Crystal record: Ca2MgSnN (P4/mmm)

The starting structure is a calculated one from the Alexandria database (agm001619110).

How was it computed?
The geometry is from r2SCAN (our DFT code, 500 eV cutoff) under symmetry constraints. Values from PBEsol (our DFT code) follow a separate relaxation.

Computing times, on virtual CPUs of a shared AMD EPYC server
Method | k-points | One run
r2SCAN (our DFT code) | 7×7×8 | 28 s on 1 CPU
r2SCAN (VASP) | 7×7×8 | not given
PBEsol (our DFT code) | 7×7×8 | 20 s on 1 CPU
r2SCAN+D3(BJ) (VASP) | 7×7×8 | not given
TM (VASP) | 7×7×8 | not given
HSE06 (our DFT code) | 6×6×7 | 54 s on 2 CPUs
One run is the wall time to compute the 5-atom cell from scratch, at fixed geometry with those k-points, plus any analysis of its bands, orbitals and charges, which differs between methods.

The plasma energy is the unscreened one, from the bands' slopes on the Fermi surface, which was sampled on a fine grid of its own, and not on the k-mesh. It is not the plasmon's energy, which is shifted by transitions between bands. Among metals that have been measured, Drude fits to optical data mostly come within 10% of such values for simple and noble metals. They are up to about 40% lower for transition metals and their compounds, and lower still for strongly correlated ones. The mean over directions is a root mean square, and can be far from the value in any one direction: here the values in the basal plane and along c differ by a factor of up to 2.3. The product ρλ of resistivity and mean free path follows from the Fermi surface alone, which was sampled on a fine grid of its own, and not on the k-mesh. It assumes one mean free path λ for all electrons, and gives neither ρ nor λ by itself. The smaller it is, the less resistivity a thin film's or wire's surfaces add. As a guide to real films it is rough: among metals that have been measured, fits to resistivity against thickness match it for some, and are larger for most, at times tenfold. The mean over directions is a harmonic one, and can be far from the value in any one direction: here the values in the basal plane and along c differ by a factor of up to 3.4.

Where are the atoms?
data_Ca2MgSnN
_symmetry_space_group_name_H-M 'P4/mmm'
_symmetry_Int_Tables_number 123
_cell_length_a 5.058
_cell_length_b 5.058
_cell_length_c 4.129
_cell_angle_alpha 90
_cell_angle_beta 90
_cell_angle_gamma 90
loop_
_atom_site_label
_atom_site_fract_x
_atom_site_fract_y
_atom_site_fract_z
N1 0 0 0.5
Mg1 0 0 0
Ca1 0 0.5 0.5
Sn1 0.5 0.5 0

What does the calculation predict?
Property | Method and value
Formation energy (eV/atom) | r2SCAN gives −0.824, PBEsol gives −0.777
Volume per atom (Å³) | r2SCAN gives 21.13, PBEsol gives 20.64
Drude plasma energy (mean over directions), in eV | r2SCAN gives 3.39, PBEsol gives 3.29
Resistivity times mean free path, ρλ (mean over directions), in 10⁻¹⁶ Ω m² | r2SCAN gives 26.1, PBEsol gives 24.3

It has no band gap in r2SCAN, and the states at the Fermi level are mainly Sn p and N p. It has none in HSE06 either.

What is known of its stability?
At 0 K, the machine-learned potential MACE-MPA-0 finds it unstable, with imaginary vibration at the zone centre (down to 35i cm⁻¹).